Relaxed structures: AgBO2

In AgBO2, every Ag atom was replaced by Cu or Au. Each began in the structure of AgBO2, and the atoms and the lattice relaxed within its symmetry.

AgBO2 (C2/m), relaxed in N12 (VASP):
{"group": "C2/m", "cell": {"a": 10.197, "b": 4.019, "c": 5.207, "beta": 111.81}, "sites": [["Ag", "4i", 0.1863, 0, 0.6188], ["B", "4g", 0, 0.2512, 0], ["O", "4i", 0.0153, 0, 0.2138], ["O", "4i", 0.111, 0.5, 0.0522]]}

AgBO2 (C2/m), relaxed in HSE06 (our DFT code):
{"group": "C2/m", "cell": {"a": 10.388, "b": 4.036, "c": 5.251, "beta": 112.39}, "sites": [["Ag", "4i", 0.1855, 0, 0.6265], ["B", "4g", 0, 0.2511, 0], ["O", "4i", 0.0175, 0, 0.2152], ["O", "4i", 0.11, 0.5, 0.0485]]}

AgBO2 (C2/m), relaxed in HSE12s (our DFT code):
{"group": "C2/m", "cell": {"a": 10.382, "b": 4.012, "c": 5.224, "beta": 112.34}, "sites": [["Ag", "4i", 0.1841, 0, 0.6324], ["B", "4g", 0, 0.2511, 0], ["O", "4i", 0.0181, 0, 0.2156], ["O", "4i", 0.1094, 0.5, 0.0471]]}

CuBO2 (C2/m), relaxed in PBEsol (our DFT code):
{"group": "C2/m", "cell": {"a": 9.202, "b": 4.061, "c": 5.09, "beta": 114.0}, "sites": [["B", "4g", 0, 0.2514, 0], ["Cu", "4i", 0.1919, 0, 0.5825], ["O", "4i", 0.0166, 0, 0.2225], ["O", "4i", 0.1272, 0.5, 0.0714]]}

CuBO2 (C2/m), relaxed in N12 (VASP):
{"group": "C2/m", "cell": {"a": 9.374, "b": 4.023, "c": 5.091, "beta": 114.59}, "sites": [["B", "4g", 0, 0.2511, 0], ["Cu", "4i", 0.1886, 0, 0.5907], ["O", "4i", 0.017, 0, 0.2204], ["O", "4i", 0.1236, 0.5, 0.072]]}

CuBO2 (C2/m), relaxed in r2SCAN (VASP):
{"group": "C2/m", "cell": {"a": 9.115, "b": 4.057, "c": 5.045, "beta": 112.64}, "sites": [["B", "4g", 0, 0.2516, 0], ["Cu", "4i", 0.1905, 0, 0.5877], ["O", "4i", 0.0165, 0, 0.2235], ["O", "4i", 0.1272, 0.5, 0.0667]]}

CuBO2 (C2/m), relaxed in HSE06 (our DFT code):
{"group": "C2/m", "cell": {"a": 9.764, "b": 4.047, "c": 5.199, "beta": 116.82}, "sites": [["B", "4g", 0, 0.2508, 0], ["Cu", "4i", 0.1912, 0, 0.5927], ["O", "4i", 0.0213, 0, 0.2212], ["O", "4i", 0.1211, 0.5, 0.0697]]}

CuBO2 (C2/m), relaxed in HSE12s (our DFT code):
{"group": "C2/m", "cell": {"a": 9.674, "b": 4.023, "c": 5.127, "beta": 116.1}, "sites": [["B", "4g", 0, 0.2509, 0], ["Cu", "4i", 0.1879, 0, 0.6], ["O", "4i", 0.0203, 0, 0.2222], ["O", "4i", 0.121, 0.5, 0.0683]]}

AuBO2 (C2/m), held on the lattice of AgBO2, relaxed in PBEsol (our DFT code):
{"group": "C2/m", "cell": {"a": 10.057, "b": 4.053, "c": 5.157, "beta": 110.86}, "sites": [["Au", "4i", 0.197, 0, 0.6108], ["B", "4g", 0, 0.2511, 0], ["O", "4i", 0.0235, 0, 0.2208], ["O", "4i", 0.1127, 0.5, 0.0393]]}

AuBO2 (C2/m), held on the lattice of AgBO2, relaxed in N12 (VASP):
{"group": "C2/m", "cell": {"a": 10.194, "b": 4.019, "c": 5.208, "beta": 111.79}, "sites": [["Au", "4i", 0.195, 0, 0.6108], ["B", "4g", 0, 0.2508, 0], ["O", "4i", 0.0222, 0, 0.2161], ["O", "4i", 0.1105, 0.5, 0.0449]]}

AuBO2 (C2/m), held on the lattice of AgBO2, relaxed in r2SCAN (VASP):
{"group": "C2/m", "cell": {"a": 10.08, "b": 4.047, "c": 5.123, "beta": 109.91}, "sites": [["Au", "4i", 0.1973, 0, 0.6182], ["B", "4g", 0, 0.2509, 0], ["O", "4i", 0.0257, 0, 0.222], ["O", "4i", 0.1116, 0.5, 0.0327]]}

AuBO2 (C2/m), held on the lattice of AgBO2, relaxed in HSE06 (our DFT code):
{"group": "C2/m", "cell": {"a": 10.385, "b": 4.036, "c": 5.252, "beta": 112.39}, "sites": [["Au", "4i", 0.1964, 0, 0.6135], ["B", "4g", 0, 0.2506, 0], ["O", "4i", 0.025, 0, 0.2181], ["O", "4i", 0.1097, 0.5, 0.0433]]}

AuBO2 (C2/m), held on the lattice of AgBO2, relaxed in HSE12s (our DFT code):
{"group": "C2/m", "cell": {"a": 10.379, "b": 4.013, "c": 5.224, "beta": 112.32}, "sites": [["Au", "4i", 0.1958, 0, 0.6165], ["B", "4g", 0, 0.2505, 0], ["O", "4i", 0.0253, 0, 0.2185], ["O", "4i", 0.1092, 0.5, 0.0429]]}
